Tetragonal Co3Ir4 from first principles

This crystal was derived from Fe3Ir4 (I4/mmm) by replacing Fe by Co.

We optimised the atoms and lattice with plane-wave PBEsol in VASP, keeping the symmetry. We then ran r2SCAN (VASP) on the result. For comparison we relaxed it with the machine-learned potential MACE-MPA-0.

Computing times, on virtual CPUs of a shared Intel Xeon server
Method | k-points | One run
PBEsol (VASP) | 14×14×14 | not given
r2SCAN (VASP) | 14×14×14 | not given
MACE-MPA-0 | n/a | under 1 s on 1 CPU
PBEsol+DMFT (w2dynamics) | 14×14×14 | 16 min on 8 CPUs
One run is the wall time to compute the 7-atom cell from scratch, at fixed geometry with those k-points, plus any analysis of its bands, orbitals and charges, which differs between methods. DMFT's k-points and times are for primitive cells, which can have fewer atoms, and one run covers its bands and all the iterations of its loop.

The density of states is a broadened average over interpolated bands, and can be 20% or more from the value at the Fermi level itself. The spins were started parallel, and another order may lie lower.

data_Co3Ir4
_symmetry_space_group_name_H-M 'I4/mmm'
_symmetry_Int_Tables_number 139
_cell_length_a 2.659
_cell_length_b 2.659
_cell_length_c 24.88
_cell_angle_alpha 90
_cell_angle_beta 90
_cell_angle_gamma 90
loop_
_atom_site_label
_atom_site_fract_x
_atom_site_fract_y
_atom_site_fract_z
Co1 0 0 0
Co2 0 0 0.2811
Ir1 0 0 0.1482
Ir2 0 0 0.429

Formation energy (eV/atom): PBEsol gives 0.049, MACE-MPA-0 gives 0.050
Spin moment per atom (μB): PBEsol gives 0.62, r2SCAN gives 0.83
Volume per atom (Å³): PBEsol gives 12.56, MACE-MPA-0 gives 13.15
Bulk modulus (GPa): MACE-MPA-0 gives 296
Density of states at E_F (states/eV per atom): PBEsol gives 1.16, r2SCAN gives 1.04

It has no band gap in PBEsol, and the states at the Fermi level are mainly Co d and Ir d. In Quantum ESPRESSO, PBEsol gives a spin moment per atom of 0.67 μB. Dynamical mean-field theory (PBEsol+DMFT in w2dynamics; U = 7.3 eV and J = 0.88 eV on Co d) describes the paramagnet at 600 K. Such results depend on U and J. The paramagnet is a Fermi liquid. It has a mass enhancement of 1.8 and unscreened d moments of up to 0.7 μB.

At 0 K, MACE-MPA-0 finds no imaginary vibration at the zone centre. In PBEsol it is unstable against its elements.